Relaxed structures: InGa5N4As2

One point defect at a time was put into InGa5N4As2: N vacancy (site 2 of 4); N-on-As antisite (next to 3 Ga and 1 In). The perfect cell has 36 atoms. Its lattice was held, and the atoms relaxed.

InGa5N4As2 (Cm), relaxed in r2SCAN:
{"group": "Cm", "cell": {"a": 12.997, "b": 3.508, "c": 8.355, "beta": 105.8}, "sites": [["As", "2a", 0.4349, 0, 0.2554], ["As", "2a", 0.4897, 0, 0.8445], ["Ga", "2a", 0.0825, 0.5, 0.1426], ["Ga", "2a", 0.1207, 0.5, 0.6873], ["Ga", "2a", 0.2236, 0, 0.443], ["Ga", "2a", 0.3643, 0.5, 0.7611], ["Ga", "2a", 0.4467, 0.5, 0.4427], ["In", "2a", 0.261, 0, 0.0245], ["N", "2a", 0.107, 0, 0.5647], ["N", "2a", 0.1605, 0, 0.1986], ["N", "2a", 0.25, 0.5, 0.8685], ["N", "2a", 0.309, 0.5, 0.517]]}

InGa5N4As2 (Cm), relaxed in r2SCAN+D3(BJ)-ATM:
{"group": "Cm", "cell": {"a": 12.964, "b": 3.498, "c": 8.331, "beta": 105.87}, "sites": [["As", "2a", 0.4349, 0, 0.2552], ["As", "2a", 0.4899, 0, 0.8445], ["Ga", "2a", 0.0825, 0.5, 0.1426], ["Ga", "2a", 0.1207, 0.5, 0.6868], ["Ga", "2a", 0.2236, 0, 0.4431], ["Ga", "2a", 0.3644, 0.5, 0.7615], ["Ga", "2a", 0.4466, 0.5, 0.4429], ["In", "2a", 0.2609, 0, 0.0246], ["N", "2a", 0.1071, 0, 0.5644], ["N", "2a", 0.1605, 0, 0.1987], ["N", "2a", 0.25, 0.5, 0.8686], ["N", "2a", 0.3089, 0.5, 0.517]]}

A neutral N vacancy (site 2 of 4) in InGa5N4As2 (Cm), 36-atom cell, relaxed in r2SCAN:
35
Lattice="2.2373 0 -8.0503 -6.4983 -5.262 0.0306 -6.4983 5.262 0.0306" pbc="T T T"
N -1.307 -1.77 -6.998
N -1.307 1.77 -6.998
As -4.397 -3.569 -6.757
As -4.593 0 -6.778
As -4.397 3.569 -6.757
Ga -3.046 -1.739 -6.124
Ga -3.046 1.739 -6.124
Ga -9.312 0 -6.006
Ga -6.521 -3.526 -5.514
Ga -6.691 0 -5.482
Ga -6.521 3.526 -5.514
N -6.634 -1.781 -4.512
N -0.135 0 -4.55
N -6.634 1.781 -4.512
N -2.868 -1.737 -4.157
N -2.868 1.737 -4.157
N -9.359 0 -4.026
Ga -4.813 -1.745 -3.555
Ga -1.917 0 -3.556
Ga -4.813 1.745 -3.555
Ga -8.422 -1.786 -3.501
Ga -11.33 0 -3.505
Ga -8.422 1.786 -3.501
As -5.082 -3.499 -2.039
As -5.106 0 -2.041
As -5.082 3.499 -2.039
N -8.128 -1.789 -1.557
N -1.639 0 -1.592
N -8.128 1.789 -1.557
Ga -7.242 -3.519 -1.102
Ga -7.282 0 -1.127
Ga -7.242 3.519 -1.102
In -3.345 0 -0.211
In -9.835 -1.653 -0.136
In -9.835 1.653 -0.136

A neutral N vacancy (site 2 of 4) in InGa5N4As2 (Cm), 36-atom cell, relaxed in PBEsol:
35
Lattice="2.2358 0 -8.0422 -6.4986 -5.2447 0.0292 -6.4986 5.2447 0.0292" pbc="T T T"
N -1.3 -1.761 -6.991
N -1.3 1.761 -6.991
As -4.405 -3.571 -6.761
As -4.613 0 -6.788
As -4.405 3.571 -6.761
Ga -3.038 -1.733 -6.128
Ga -3.038 1.733 -6.128
Ga -9.273 0 -6.003
Ga -6.522 -3.517 -5.502
Ga -6.708 0 -5.486
Ga -6.522 3.517 -5.502
N -6.635 -1.779 -4.502
N -0.137 0 -4.53
N -6.635 1.779 -4.502
N -2.877 -1.732 -4.162
N -2.877 1.732 -4.162
N -9.375 0 -4.02
Ga -4.816 -1.745 -3.574
Ga -1.929 0 -3.555
Ga -4.816 1.745 -3.574
Ga -8.433 -1.779 -3.502
Ga -11.334 0 -3.504
Ga -8.433 1.779 -3.502
As -5.067 -3.482 -2.005
As -5.107 0 -2.032
As -5.067 3.482 -2.005
N -8.134 -1.786 -1.567
N -1.648 0 -1.596
N -8.134 1.786 -1.567
Ga -7.25 -3.508 -1.115
Ga -7.299 0 -1.145
Ga -7.25 3.508 -1.115
In -3.342 0 -0.209
In -9.809 -1.625 -0.104
In -9.809 1.625 -0.104

A neutral N-on-As antisite (next to 3 Ga and 1 In) in InGa5N4As2 (Cm), 36-atom cell, relaxed in r2SCAN:
36
Lattice="2.2373 0 -8.0503 -6.4983 -5.262 0.0306 -6.4983 5.262 0.0306" pbc="T T T"
N -1.3 -1.754 -6.98
N -7.836 -0.02 -6.99
N -1.338 1.774 -7.021
As -4.435 3.508 -6.853
As -4.482 -3.512 -6.755
As -4.482 0.004 -6.755
Ga -3.032 -1.754 -6.115
Ga -3.049 1.758 -6.068
Ga -9.547 -0.004 -6.038
Ga -6.537 -3.496 -5.517
Ga -6.537 -0.012 -5.517
Ga -6.521 3.508 -5.516
N -6.63 -1.754 -4.495
N -0.118 -0.032 -4.512
N -6.616 1.786 -4.482
N -2.874 -1.754 -4.15
N -9.413 -0.046 -4.058
N -2.915 1.8 -4.088
Ga -8.419 -1.754 -3.521
Ga -4.815 -1.754 -3.545
Ga -1.93 0.001 -3.547
Ga -8.428 1.753 -3.517
Ga -11.391 -0.186 -3.303
Ga -4.893 1.94 -3.334
N -5.124 3.508 -2.149
As -5.057 -3.529 -2
As -5.057 0.021 -2
N -8.223 -1.754 -1.55
N -1.53 -0.037 -1.611
N -8.029 1.791 -1.581
Ga -6.94 3.508 -1.268
Ga -7.252 -3.485 -1.091
Ga -7.252 -0.023 -1.091
In -10.098 -1.754 -0.355
In -3.246 -0.021 -0.189
In -9.744 1.775 -0.158

A neutral N-on-As antisite (next to 3 Ga and 1 In) in InGa5N4As2 (Cm), 36-atom cell, relaxed in PBEsol:
36
Lattice="2.2358 0 -8.0422 -6.4986 -5.2447 0.0292 -6.4986 5.2447 0.0292" pbc="T T T"
N -1.29 -1.748 -6.974
N -7.832 -0.022 -6.987
N -1.334 1.77 -7.017
As -4.49 -3.501 -6.759
As -4.49 0.005 -6.759
As -4.447 3.496 -6.849
Ga -3.02 -1.748 -6.113
Ga -3.038 1.751 -6.061
Ga -9.537 -0.003 -6.031
Ga -6.54 -3.487 -5.504
Ga -6.54 -0.01 -5.504
Ga -6.521 3.496 -5.498
N -6.633 -1.748 -4.488
N -0.121 -0.027 -4.5
N -6.62 1.775 -4.471
N -2.874 -1.748 -4.151
N -9.417 -0.044 -4.055
N -2.919 1.792 -4.084
Ga -4.814 -1.748 -3.555
Ga -8.423 -1.748 -3.52
Ga -1.939 0.003 -3.543
Ga -8.438 1.745 -3.514
Ga -11.391 -0.186 -3.304
Ga -4.892 1.934 -3.334
N -5.122 3.496 -2.142
As -5.054 -3.512 -1.992
As -5.054 0.015 -1.992
N -8.231 -1.748 -1.551
N -1.533 -0.039 -1.609
N -8.032 1.787 -1.58
Ga -6.94 3.496 -1.277
Ga -7.261 -3.471 -1.104
Ga -7.261 -0.026 -1.104
In -10.103 -1.748 -0.361
In -3.24 -0.021 -0.189
In -9.739 1.769 -0.16

A neutral N-on-As antisite (next to 3 Ga and 1 In) in InGa5N4As2 (Cm), 36-atom cell, relaxed in r2SCAN+D3(BJ)-ATM:
36
Lattice="2.2364 0 -8.0257 -6.4817 -5.2473 0.0344 -6.4817 5.2473 0.0344" pbc="T T T"
N -1.293 -1.749 -6.958
N -7.813 -0.021 -6.965
N -1.331 1.77 -6.999
As -4.422 3.498 -6.829
As -4.469 -3.502 -6.73
As -4.469 0.004 -6.73
Ga -3.021 -1.749 -6.096
Ga -9.52 -0.003 -6.015
Ga -3.039 1.752 -6.049
Ga -6.517 -3.486 -5.493
Ga -6.517 -0.012 -5.493
Ga -6.5 3.498 -5.492
N -6.611 -1.749 -4.475
N -0.115 -0.03 -4.497
N -6.597 1.779 -4.463
N -2.862 -1.749 -4.134
N -2.905 1.794 -4.072
N -9.387 -0.045 -4.038
Ga -8.396 -1.749 -3.505
Ga -4.799 -1.749 -3.531
Ga -1.924 0.002 -3.536
Ga -8.406 1.747 -3.501
Ga -11.358 -0.184 -3.287
Ga -4.876 1.933 -3.321
N -5.108 3.498 -2.139
As -5.043 -3.519 -1.988
As -5.043 0.021 -1.988
N -1.524 -0.037 -1.605
N -8.006 1.786 -1.571
N -8.202 -1.749 -1.539
Ga -6.921 3.498 -1.261
Ga -7.234 -3.474 -1.083
Ga -7.234 -0.024 -1.083
In -10.075 -1.749 -0.35
In -3.234 -0.021 -0.186
In -9.716 1.77 -0.152
